Relaxed structures: Ga3AlN4

A uniaxial stress strained Ga3AlN4 along [001]. Positive strain is tensile. The atoms and the rest of the lattice relaxed, so that the only stress is the imposed one.

Ga3AlN4 (Amm2), relaxed in r2SCAN (VASP):
{"group": "Amm2", "cell": {"a": 3.163, "b": 6.326, "c": 8.935}, "sites": [["Al", "2b", 0.5, 0, 0.5004], ["Ga", "2b", 0.5, 0, 0.9995], ["Ga", "4d", 0, 0.2495, 0.75], ["N", "2a", 0, 0, 0.1249], ["N", "2a", 0, 0, 0.6194], ["N", "4e", 0.5, 0.2443, 0.3779]]}

Ga3AlN4 (Amm2), -1.5% uniaxial strain along [001], relaxed in r2SCAN (VASP):
{"group": "Amm2", "cell": {"a": 3.18, "b": 6.361, "c": 8.801}, "sites": [["Al", "2b", 0.5, 0, 0.5005], ["Ga", "2b", 0.5, 0, 0.9995], ["Ga", "4d", 0, 0.2496, 0.75], ["N", "2a", 0, 0, 0.1248], ["N", "2a", 0, 0, 0.6193], ["N", "4e", 0.5, 0.2443, 0.378]]}

Ga3AlN4 (Amm2), -1.5% uniaxial strain along [001], relaxed in PBEsol (Quantum ESPRESSO):
{"group": "Amm2", "cell": {"a": 3.178, "b": 6.356, "c": 8.797}, "sites": [["Al", "2b", 0.5, 0, 0.5005], ["Ga", "2b", 0.5, 0, 0.9995], ["Ga", "4d", 0, 0.2496, 0.75], ["N", "2a", 0, 0, 0.1248], ["N", "2a", 0, 0, 0.6199], ["N", "4e", 0.5, 0.245, 0.3776]]}

Ga3AlN4 (Amm2), +1.5% uniaxial strain along [001], relaxed in r2SCAN (VASP):
{"group": "Amm2", "cell": {"a": 3.146, "b": 6.294, "c": 9.069}, "sites": [["Al", "2b", 0.5, 0, 0.5003], ["Ga", "2b", 0.5, 0, 0.9997], ["Ga", "4d", 0, 0.2494, 0.75], ["N", "2a", 0, 0, 0.125], ["N", "2a", 0, 0, 0.6193], ["N", "4e", 0.5, 0.2444, 0.3778]]}

Ga3AlN4 (Amm2), +1.5% uniaxial strain along [001], relaxed in PBEsol (Quantum ESPRESSO):
{"group": "Amm2", "cell": {"a": 3.144, "b": 6.288, "c": 9.065}, "sites": [["Al", "2b", 0.5, 0, 0.5003], ["Ga", "2b", 0.5, 0, 0.9997], ["Ga", "4d", 0, 0.2495, 0.75], ["N", "2a", 0, 0, 0.125], ["N", "2a", 0, 0, 0.62], ["N", "4e", 0.5, 0.2451, 0.3774]]}

Ga3AlN4 (Amm2), +3% uniaxial strain along [001], relaxed in r2SCAN (VASP):
{"group": "Amm2", "cell": {"a": 3.131, "b": 6.262, "c": 9.203}, "sites": [["Al", "2b", 0.5, 0, 0.5002], ["Ga", "2b", 0.5, 0, 0.9998], ["Ga", "4d", 0, 0.2493, 0.75], ["N", "2a", 0, 0, 0.1252], ["N", "2a", 0, 0, 0.6193], ["N", "4e", 0.5, 0.2445, 0.3777]]}

Ga3AlN4 (Amm2), +3% uniaxial strain along [001], relaxed in PBEsol (Quantum ESPRESSO):
{"group": "Amm2", "cell": {"a": 3.129, "b": 6.257, "c": 9.199}, "sites": [["Al", "2b", 0.5, 0, 0.5002], ["Ga", "2b", 0.5, 0, 0.9998], ["Ga", "4d", 0, 0.2494, 0.75], ["N", "2a", 0, 0, 0.1251], ["N", "2a", 0, 0, 0.62], ["N", "4e", 0.5, 0.2451, 0.3774]]}

Ga3AlN4 (Amm2), +3% uniaxial strain along [001], other dimensions held, relaxed in r2SCAN (VASP):
{"group": "Amm2", "cell": {"a": 3.163, "b": 6.326, "c": 9.203}, "sites": [["Al", "2b", 0.5, 0, 0.5002], ["Ga", "2b", 0.5, 0, 0.9999], ["Ga", "4d", 0, 0.2494, 0.75], ["N", "2a", 0, 0, 0.1251], ["N", "2a", 0, 0, 0.6193], ["N", "4e", 0.5, 0.2445, 0.3778]]}

Ga3AlN4 (Amm2), +3% uniaxial strain along [001], other dimensions held, relaxed in PBEsol (Quantum ESPRESSO):
{"group": "Amm2", "cell": {"a": 3.161, "b": 6.321, "c": 9.199}, "sites": [["Al", "2b", 0.5, 0, 0.5002], ["Ga", "2b", 0.5, 0, 0.9998], ["Ga", "4d", 0, 0.2495, 0.75], ["N", "2a", 0, 0, 0.1251], ["N", "2a", 0, 0, 0.62], ["N", "4e", 0.5, 0.2451, 0.3774]]}
